Relaxed structures: GeSb2Te4

One point defect at a time was put into GeSb2Te4: Sb vacancy; Te-on-Sb antisite. The perfect cell has 28 atoms. Its lattice was held, and the atoms relaxed.

A neutral Te-on-Sb antisite in GeSb2Te4 (R-3m), 28-atom cell, relaxed in r2SCAN (VASP):
{"group": "R3m", "cell": {"a": 8.589, "c": 39.218}, "sites": [["Ge", "3a", 0, 0, 0.0022], ["Ge", "9b", 0.0036, 0.5018, 0.9995], ["Sb", "3a", 0, 0, 0.8579], ["Sb", "9b", 0.1684, 0.3369, 0.1892], ["Sb", "9b", 0.1686, 0.3372, 0.4737], ["Te", "3a", 0, 0, 0.1428], ["Te", "3a", 0, 0, 0.2952], ["Te", "3a", 0, 0, 0.4319], ["Te", "3a", 0, 0, 0.5671], ["Te", "3a", 0, 0, 0.7114], ["Te", "9b", 0, 0.5, 0.5667], ["Te", "9b", 0.0009, 0.5005, 0.2965], ["Te", "9b", 0.0069, 0.5035, 0.4266], ["Te", "9b", 0.1674, 0.3347, 0.045]]}

A neutral Te-on-Sb antisite in GeSb2Te4 (R-3m), 28-atom cell, relaxed in PBEsol (VASP):
{"group": "R3m", "cell": {"a": 8.495, "c": 38.782}, "sites": [["Ge", "3a", 0, 0, 0.0011], ["Ge", "9b", 0.0042, 0.5021, 0.9994], ["Sb", "3a", 0, 0, 0.8583], ["Sb", "9b", 0.1681, 0.3362, 0.191], ["Sb", "9b", 0.1682, 0.3364, 0.474], ["Te", "3a", 0, 0, 0.1435], ["Te", "3a", 0, 0, 0.2931], ["Te", "3a", 0, 0, 0.4302], ["Te", "3a", 0, 0, 0.5703], ["Te", "3a", 0, 0, 0.7098], ["Te", "9b", 0.0002, 0.5001, 0.2941], ["Te", "9b", 0.0006, 0.5003, 0.5693], ["Te", "9b", 0.0074, 0.5037, 0.4271], ["Te", "9b", 0.1672, 0.3344, 0.043]]}
